Crystal record: LiAg3Rh2O6 (C2/m)

The starting structure is that of LiAg3Ir2O6 (C2/m), with Ir replaced by Rh.

How was it computed?
PBE: plane-wave DFT (VASP), gave the structure
MACE-MPA-0: machine-learned potential, relaxed for itself
r2SCAN: meta-GGA DFT (VASP), at the PBE geometry

Computing times, on virtual CPUs of a shared server
Method | k-points | Work | Runs | Total CPU time
PBE (VASP) | 7×7×5 | 5 cells of 12 atoms, relaxed | 29 | 9.6 h
r2SCAN (VASP) | 7×7×5 | 2 cells of 12 atoms, fixed geometry | 8 | 2.5 h
MACE-MPA-0 | n/a | 5 cells of 12 atoms, relaxed, some with phonons and elastic constants | 84 | 1.3 min
This crystal was computed as one of a series. A total includes any relaxation, mostly from another method's geometry, and further runs for band edges, spin states, other properties or references, whose cells and meshes can differ.

PBE often misses the gap of magnetic compounds like this one. The density of states is a broadened average over interpolated bands, and can be 20% or more from the value at the Fermi level itself. Bulk LiAg3Rh2O6 was computed with parallel spins. At its relaxed geometry under PBE, one antiparallel start ends about 40 meV per magnetic atom higher, and no other order was tried. A review of the runs doubts the spin moment per atom from PBE (VASP), as the smearing may have much effect on the result.

What does the calculation predict?
Formation energy (eV/atom): PBE gives −0.746, MACE-MPA-0 gives −0.829
Spin moment per atom (μB): PBE gives 0.16, r2SCAN gives 0.17
Volume per atom (Å³): PBE gives 12.72, MACE-MPA-0 gives 12.87
Bulk modulus (GPa): MACE-MPA-0 gives 92
Density of states within 0.4 eV of E_F (states/eV per atom): PBE gives 0.49, r2SCAN gives 0.39

It has no band gap in PBE, and the states at the Fermi level are mainly Rh d and O p.

What is known of its stability?
At 0 K, MACE-MPA-0 finds no imaginary vibration in a supercell of 48 atoms.

Where are the atoms?
data_LiAg3Rh2O6
_symmetry_space_group_name_H-M 'C2/m'
_symmetry_Int_Tables_number 12
_cell_length_a 5.298
_cell_length_b 9.163
_cell_length_c 6.536
_cell_angle_alpha 90
_cell_angle_beta 105.8
_cell_angle_gamma 90
loop_
_atom_site_label
_atom_site_fract_x
_atom_site_fract_y
_atom_site_fract_z
Li1 0 0.5 0.5
O1 0.0873 0 0.3334
O2 0.122 0.3226 0.3338
Rh1 0 0.1668 0.5
Ag1 0 0.3272 0
Ag2 0 0 0